Relaxed structures: LaZn2

Films of LaZn2 with (110) faces were cut to different thicknesses. Each has the bulk's composition, and bare surfaces. The in-plane lattice was held at the bulk's, and all atoms relaxed.

LaZn2 (Imma), relaxed in PBEsol (VASP):
{"group": "Imma", "cell": {"a": 4.615, "b": 7.53, "c": 7.3}, "sites": [["La", "4e", 0, 0.25, 0.5504], ["Zn", "8h", 0, 0.0669, 0.163]]}

The (110) surface of LaZn2 (Imma), 3.9 Å film, relaxed in PBEsol (VASP):
6
Lattice="5.7293 0.0205 0 -1.0981 5.6231 0 0 0 16.3947" pbc="T T F"
Zn 1.137 2.532 6.731
La 4.702 5.082 7.131
Zn 2.863 0.82 7.856
Zn 4.888 2.263 8.539
La 1.951 3.625 9.263
Zn 0.885 0.531 9.664

The (110) surface of LaZn2 (Imma), 5.9 Å film, relaxed in PBEsol (VASP):
9
Lattice="5.7293 0.0205 0 -1.0981 5.6231 0 0 0 18.3595" pbc="T T F"
Zn 1.074 2.372 6.679
La 4.732 5.071 7.267
Zn 2.867 0.817 7.843
Zn 4.931 2.178 8.506
La 1.921 3.586 9.18
Zn 1.051 0.64 9.853
Zn 4.75 3.994 10.516
La 3.927 1.01 11.093
Zn 0.896 2.518 11.68

The (110) surface of LaZn2 (Imma), 7.9 Å film, relaxed in PBEsol (VASP):
12
Lattice="5.7293 0.0205 0 -1.0981 5.6231 0 0 0 20.3243" pbc="T T F"
Zn 1.185 2.354 6.748
La -0.985 5.041 7.299
Zn 2.899 0.781 7.867
Zn 4.98 2.181 8.479
La 1.949 3.607 9.301
Zn 1.076 0.647 9.901
Zn 4.821 3.958 10.423
La 3.948 0.998 11.024
Zn 0.917 2.424 11.845
Zn 2.998 3.823 12.457
La 0.055 5.166 13.025
Zn 4.712 2.251 13.577

The (110) surface of LaZn2 (Imma), 9.8 Å film, relaxed in PBEsol (VASP):
15
Lattice="5.7293 0.0205 0 -1.0981 5.6231 0 0 0 22.2891" pbc="T T F"
Zn 1.149 2.337 6.768
La 4.721 5.054 7.287
Zn 2.884 0.778 7.878
Zn 4.953 2.156 8.493
La 1.969 3.597 9.31
Zn 1.065 0.668 9.879
Zn 4.831 3.937 10.396
La 3.956 0.994 11.145
Zn 0.942 2.406 11.893
Zn 3.102 3.718 12.41
La 0.069 5.156 12.979
Zn 4.901 2.199 13.797
Zn 2.855 5.524 14.411
La 2.059 2.516 15.002
Zn 4.722 4.127 15.521
